Relaxed structures: TiTaCo6

In TiTaCo6, every Ti atom was replaced by Al or Nb. Each began in the structure of TiTaCo6, and the atoms and the lattice relaxed within its symmetry.

AlTaCo6 (P4/mmm), spin-polarized, relaxed in PBE (SIESTA) (doubtful):
{"group": "P4/mmm", "cell": {"a": 3.678, "c": 6.985}, "sites": [["Al", "1b", 0, 0, 0.5], ["Co", "1c", 0.5, 0.5, 0], ["Co", "1d", 0.5, 0.5, 0.5], ["Co", "4i", 0, 0.5, 0.2603], ["Ta", "1a", 0, 0, 0]]}
